Relaxed structures: GeSiCSn

One point defect at a time was put into GeSiCSn: Si vacancy (next to 4 Ge); Si interstitial. The perfect cell has 24 atoms. Its lattice was held, and the atoms relaxed.

GeSiCSn (Pm), relaxed in r2SCAN:
{"group": "Pm", "cell": {"a": 6.51, "b": 3.691, "c": 9.141, "beta": 90.29}, "sites": [["C", "1a", 0.3193, 0, 0.6267], ["C", "1b", 0.1912, 0.5, 0.349], ["C", "1b", 0.8362, 0.5, 0.6658], ["Ge", "1a", 0.0192, 0, 0.0277], ["Ge", "1a", 0.6387, 0, 0.3267], ["Ge", "1b", 0.4834, 0.5, 0.9963], ["Si", "1a", 0.3036, 0, 0.4216], ["Si", "1a", 0.6695, 0, 0.0744], ["Si", "1b", 0.1775, 0.5, 0.1383], ["Sn", "1a", 0.0052, 0, 0.7383], ["Sn", "1b", 0.489, 0.5, 0.7077], ["Sn", "1b", 0.8673, 0.5, 0.4275]]}

GeSiCSn (Pm), relaxed in PBE:
{"group": "Pm", "cell": {"a": 6.587, "b": 3.704, "c": 9.226, "beta": 90.19}, "sites": [["C", "1a", 0.3192, 0, 0.6259], ["C", "1b", 0.192, 0.5, 0.3501], ["C", "1b", 0.836, 0.5, 0.6657], ["Ge", "1a", 0.0209, 0, 0.0285], ["Ge", "1a", 0.6356, 0, 0.3253], ["Ge", "1b", 0.4822, 0.5, 0.9963], ["Si", "1a", 0.3008, 0, 0.4217], ["Si", "1a", 0.6711, 0, 0.0733], ["Si", "1b", 0.1786, 0.5, 0.1406], ["Sn", "1a", 0.006, 0, 0.7378], ["Sn", "1b", 0.4888, 0.5, 0.7066], ["Sn", "1b", 0.8688, 0.5, 0.4283]]}

A neutral Si vacancy (next to 4 Ge) in GeSiCSn (Pm), 24-atom cell, relaxed in r2SCAN:
23
Lattice="0 -7.3816 0 6.5101 -3.6908 0.0168 0.0234 3.6908 9.1408" pbc="T T T"
Ge 3.376 -9.204 0.087
Ge 3.376 -5.559 0.087
Ge 6.397 -7.382 0.378
Ge 0.14 0 0.449
Si 2.179 -3.691 0.782
Si 5.391 -9.281 1.338
Si 5.391 -5.482 1.338
Ge 2.413 -7.382 1.37
Ge 2.235 -3.691 3.112
C 5.216 -5.537 3.252
C 5.216 -1.844 3.252
Si 4.612 -7.382 3.882
Sn 0.874 -5.836 3.942
Si 4.458 -3.691 3.948
Sn 0.874 -1.546 3.942
C 4.373 -7.382 5.745
C 4.42 -3.691 5.823
C 1.063 -1.816 6.132
C 1.063 1.816 6.132
Sn 3.313 -5.533 6.562
Sn 3.313 -1.849 6.562
Sn 0.03 -3.691 6.798
Sn 6.468 -3.691 6.881

A neutral Si vacancy (next to 4 Ge) in GeSiCSn (Pm), 24-atom cell, relaxed in PBE:
23
Lattice="0 -7.4088 0 6.5873 -3.7044 0.011 0.0154 3.7044 9.2259" pbc="T T T"
Ge 3.415 -9.217 0.085
Ge 3.415 -5.601 0.085
Ge 6.468 -7.409 0.381
Ge 0.164 0 0.46
Si 2.203 -3.704 0.775
Si 5.444 -9.325 1.361
Si 5.444 -5.492 1.361
Ge 2.448 -7.409 1.486
Ge 2.272 -3.704 3.127
C 5.268 -5.558 3.281
C 5.268 -1.851 3.281
Si 4.655 -7.409 3.91
Sn 0.876 -5.851 3.967
Si 4.52 -3.704 3.976
Sn 0.876 -1.558 3.967
C 4.42 -7.409 5.786
C 4.469 -3.704 5.86
C 1.072 -1.823 6.175
C 1.072 1.823 6.175
Sn 3.346 -5.552 6.605
Sn 3.346 -1.857 6.605
Sn 0.023 -3.704 6.846
Sn 6.538 -3.704 6.929

A neutral Si interstitial in GeSiCSn (Pm), 24-atom cell, relaxed in r2SCAN:
25
Lattice="0 -7.3816 0 6.5101 -3.6908 0.0168 0.0234 3.6908 9.1408" pbc="T T T"
Ge 6.449 -3.848 0.185
Ge 6.28 -7.659 0.442
Si 2.213 -7.422 0.623
Si 2.097 -3.749 0.594
Si 5.353 -5.647 1.259
Si 5.298 -9.474 1.387
Ge 2.377 -7.353 2.932
Ge 2.341 -3.728 2.913
C 5.272 -5.548 3.172
C 5.239 -1.952 3.266
Si 4.549 -7.42 3.805
Si 4.525 -3.719 3.844
Sn 0.892 -1.828 3.821
Sn 0.852 -5.546 3.926
C 4.438 -7.375 5.661
C 4.418 -3.671 5.694
C 1.297 -5.138 5.991
C 1.107 -1.739 5.987
Sn 3.433 -5.495 6.358
Sn 3.345 -1.816 6.419
Sn 6.435 -7.143 6.644
Sn 6.173 -4.038 6.953
Si 0.945 1.634 7.682
Ge 3.408 -5.619 9.044
Ge 3.412 -1.863 9.044

A neutral Si interstitial in GeSiCSn (Pm), 24-atom cell, relaxed in PBE:
25
Lattice="0 -7.4088 0 6.5873 -3.7044 0.011 0.0154 3.7044 9.2259" pbc="T T T"
Ge 6.511 -3.837 0.195
Ge 6.352 -7.672 0.453
Si 2.233 -7.44 0.6
Si 2.121 -3.741 0.565
Si 5.409 -5.65 1.284
Si 5.356 -9.5 1.425
Ge 2.426 -7.379 2.933
Ge 2.38 -3.751 2.917
C 5.326 -5.558 3.204
C 5.292 -1.953 3.307
Si 4.621 -7.446 3.828
Si 4.589 -3.736 3.874
Sn 0.891 -1.835 3.856
Sn 0.849 -5.576 3.979
C 4.481 -7.409 5.694
C 4.459 -3.687 5.733
C 1.109 -1.759 6.038
C 1.285 -5.22 6.081
Sn 3.462 -5.528 6.393
Sn 3.373 -1.825 6.457
Sn 6.485 -7.186 6.698
Sn 6.232 -4.057 7.001
Si 0.963 1.636 7.817
Ge 3.481 -5.62 9.116
Ge 3.456 -1.856 9.114
